NiIn3 (P42/mnm)

NiIn3 was modelled from CoIn3 (P42/mnm) by replacing Co by Ni.

The geometry is from r2SCAN (VASP, 450 eV cutoff) under symmetry constraints. Values from PBEsol (VASP) and the machine-learned potential PET-OMat-S follow a separate relaxation.

Computing times, on virtual CPUs of a shared Intel Xeon server
Method | k-points | One run
r2SCAN (VASP) | 5×5×4 | not given
r2SCAN (GPAW) | 5×5×4 | 30 min on 8 CPUs
PBEsol (VASP) | 5×5×4 | not given
r2SCAN-L (VASP) | 5×5×4 | not given
PET-OMat-S | n/a | under 1 s on 1 CPU
One run is the wall time to compute the 16-atom cell from scratch, at fixed geometry with those k-points, plus any analysis of its bands, orbitals and charges, which differs between methods.

The properties listed below are for a state with no moment on Ni. The density of states is a broadened average over interpolated bands, and can be 20% or more from the value at the Fermi level itself. A review of the runs doubts the density of states, as the average over energy may be far from the value at the Fermi level itself, and can even change the other way.

Tetragonal, P42/mnm (No. 136), with a = 6.845 Å, c = 7.221 Å
Ni 4f (0.153, 0.153, 0)
In 4c (0, 1/2, 0), 8j (0.344, 0.344, 0.261)

At 0 K, PET-OMat-S finds no imaginary vibration in a supercell of 64 atoms.

Property | Method and value
Formation energy (eV/atom) | r2SCAN gives −0.100, PBEsol gives −0.090, PET-OMat-S gives −0.062
Volume per atom (Å³) | r2SCAN gives 21.15, PBEsol gives 20.67, PET-OMat-S gives 21.76
Bulk modulus (GPa) | PET-OMat-S gives 58
Density of states within 0.4 eV of E_F (states/eV per atom) | r2SCAN gives 0.46, PBEsol gives 0.48

It has no band gap in r2SCAN.